Relaxed structures: Mg2SnO4

Films of Mg2SnO4 were cut with (010) or (100) faces. Each has the bulk's composition, and bare surfaces. Indices refer to the conventional cell of the ordered crystal (Pbam). The in-plane lattice was held at the bulk's, and all atoms relaxed.

The (100) surface of Mg2SnO4 (Pbam), 7.8 Å film, relaxed in PBEsol (VASP):
21
Lattice="9.8258 0 0 0 3.0756 0 0 0 20.4146" pbc="T T F"
O 3.784 1.538 6.507
O 6.73 0 6.791
Sn 4.835 0 7.415
Mg 2.176 1.538 7.716
Mg 7.452 1.538 7.815
O 3.021 0 8.651
O 5.4 1.538 8.796
O 0.55 1.538 8.863
O 7.912 0 9.3
Mg 3.195 1.538 10.085
Sn 0 0 10.207
Mg 6.63 1.538 10.33
O 1.914 0 11.114
O 4.426 1.538 11.619
O 9.276 1.538 11.552
O 6.805 0 11.764
Mg 2.374 1.538 12.6
Mg 7.65 1.538 12.699
Sn 4.991 0 13
O 3.096 0 13.623
O 6.042 1.538 13.908
